Crystal record: CoAg (P-6m2)

CoAg was built from CoCu (P-6m2; itself made from Co by substitution) by replacing Cu by Ag.

How was it computed?
Structure relaxed by PBE in the program VASP. Also run on that structure: r2SCAN (VASP) and PBEsol (GPAW). Relaxed separately: the machine-learned potential MACE-MPA-0.

Computing times, on virtual CPUs of a shared server
Method | k-points | One run
PBE (VASP) | 16×16×8 | not given
PBEsol (GPAW) | 16×16×8 | 1.9 min on 2 CPUs
r2SCAN (VASP) | 16×16×8 | not given
MACE-MPA-0 | n/a | under 1 s on 1 CPU
One run is the wall time to compute the 2-atom cell from scratch, at fixed geometry with those k-points, plus any analysis of its bands, orbitals and charges, which differs between methods.

The density of states is a broadened average over interpolated bands, and can be 20% or more from the value at the Fermi level itself. The Fermi velocity is from interpolated bands, which at times puts it 10 to 20% too low. Bulk CoAg was computed with parallel spins. At its relaxed geometry under PBE, the lower of two antiparallel starts ends about 30 meV per magnetic atom higher, and no other order was tried.

What does the calculation predict?
Property | PBE | MACE-MPA-0 | r2SCAN | PBEsol
Formation energy (eV/atom) | 0.439 | 0.453 | n/a | n/a
Spin moment per atom (μB) | 0.85 | n/a | 0.90 | 0.85
Volume per atom (Å³) | 14.60 | 14.73 | n/a | n/a
Bulk modulus (GPa) | n/a | 135 | n/a | n/a
Density of states at E_F (states/eV per atom) | 0.98 | n/a | 0.48 | 1.14
Mean Fermi velocity (10⁵ m/s) | 3.5 | n/a | 5.7 | 3.1

It has no band gap in PBE, and the states at the Fermi level are mainly Co d.

What is known of its stability?
At 0 K, MACE-MPA-0 finds it unstable, with imaginary vibration in a supercell of 64 atoms (down to 51i cm⁻¹). In PBE it is unstable against its elements.

Where are the atoms?
The crystal is hexagonal (P-6m2). Its primitive cell in JSON:
{"lattice_angstrom": [[2.7091, 0.0, 0.0], [-1.3546, 2.3462, 0.0], [0.0, 0.0, 4.5939]], "species": ["Co", "Ag"], "fractional": [[0.3333, 0.6667, 0.5], [0.0, 0.0, 0.0]]}